Relaxed structures: Fe5Al8

In Fe5Al8, one Fe atom in 10 (12-fold site) was replaced by Sn, Pt or Au. All runs used one cell of 26 atoms, in which the atoms and the lattice relaxed.

Sn substituting for Fe (12-fold site) in Fe5Al8 (I-43m), 1 in 10, spin-polarized, relaxed in r2SCAN:
{"group": "R3m", "cell": {"a": 12.582, "c": 7.762}, "sites": [["Al", "3a", 0, 0, 0.7882], ["Al", "9b", 0.098, 0.196, 0.5691], ["Al", "9b", 0.2191, 0.1095, 0.9965], ["Al", "9b", 0.222, 0.444, 0.0249], ["Al", "18c", 0.0019, 0.329, 0.8], ["Fe", "9b", 0.0963, 0.5482, 0.8944], ["Fe", "9b", 0.1077, 0.5539, 0.5761], ["Fe", "9b", 0.2175, 0.435, 0.3491], ["Sn", "3a", 0, 0, 0.1814]]}

Sn substituting for Fe (12-fold site) in Fe5Al8 (I-43m), 1 in 10, spin-polarized, relaxed in PBEsol:
{"group": "R3m", "cell": {"a": 12.431, "c": 7.723}, "sites": [["Al", "3a", 0, 0, 0.791], ["Al", "9b", 0.0943, 0.1886, 0.5677], ["Al", "9b", 0.2152, 0.1076, 0.9959], ["Al", "9b", 0.2207, 0.4414, 0.0255], ["Al", "18c", 0.0011, 0.3283, 0.8021], ["Fe", "9b", 0.0983, 0.5492, 0.8936], ["Fe", "9b", 0.1052, 0.5526, 0.5683], ["Fe", "9b", 0.2169, 0.4338, 0.3499], ["Sn", "3a", 0, 0, 0.194]]}

Pt substituting for Fe (12-fold site) in Fe5Al8 (I-43m), 1 in 10, spin-polarized, relaxed in r2SCAN:
{"group": "R3m", "cell": {"a": 12.534, "c": 7.587}, "sites": [["Al", "3a", 0, 0, 0.7692], ["Al", "9b", 0.0996, 0.1992, 0.5566], ["Al", "9b", 0.1404, 0.0702, 0.0617], ["Al", "9b", 0.2174, 0.4349, 0.0505], ["Al", "18c", 0.0342, 0.346, 0.7095], ["Fe", "9b", 0.0856, 0.5428, 0.8979], ["Fe", "9b", 0.1108, 0.2216, 0.886], ["Fe", "9b", 0.2143, 0.4286, 0.4214], ["Pt", "3a", 0, 0, 0.3508]]}

Pt substituting for Fe (12-fold site) in Fe5Al8 (I-43m), 1 in 10, spin-polarized, relaxed in PBEsol:
{"group": "R3m", "cell": {"a": 12.452, "c": 7.544}, "sites": [["Al", "3a", 0, 0, 0.77], ["Al", "9b", 0.0992, 0.1983, 0.5568], ["Al", "9b", 0.1409, 0.0705, 0.06], ["Al", "9b", 0.2166, 0.4332, 0.0497], ["Al", "18c", 0.0344, 0.3454, 0.7103], ["Fe", "9b", 0.0861, 0.5431, 0.8997], ["Fe", "9b", 0.1108, 0.5554, 0.553], ["Fe", "9b", 0.2141, 0.4282, 0.4199], ["Pt", "3a", 0, 0, 0.3508]]}

Au substituting for Fe (12-fold site) in Fe5Al8 (I-43m), 1 in 10, spin-polarized, relaxed in r2SCAN:
{"group": "R3m", "cell": {"a": 12.609, "c": 7.578}, "sites": [["Al", "3a", 0, 0, 0.7627], ["Al", "9b", 0.1032, 0.2065, 0.5564], ["Al", "9b", 0.1404, 0.0702, 0.0545], ["Al", "9b", 0.2164, 0.4329, 0.0456], ["Al", "18c", 0.0351, 0.3473, 0.7206], ["Au", "3a", 0, 0, 0.3563], ["Fe", "9b", 0.0879, 0.5439, 0.8964], ["Fe", "9b", 0.1104, 0.2207, 0.8859], ["Fe", "9b", 0.2146, 0.4292, 0.4137]]}

Au substituting for Fe (12-fold site) in Fe5Al8 (I-43m), 1 in 10, spin-polarized, relaxed in PBEsol:
{"group": "R3m", "cell": {"a": 12.495, "c": 7.553}, "sites": [["Al", "3a", 0, 0, 0.763], ["Al", "9b", 0.1029, 0.2058, 0.5573], ["Al", "9b", 0.1424, 0.0712, 0.0507], ["Al", "9b", 0.216, 0.4321, 0.0469], ["Al", "18c", 0.0332, 0.3457, 0.7231], ["Au", "3a", 0, 0, 0.3499], ["Fe", "9b", 0.0889, 0.5444, 0.8996], ["Fe", "9b", 0.1105, 0.5552, 0.5532], ["Fe", "9b", 0.2152, 0.4303, 0.4084]]}
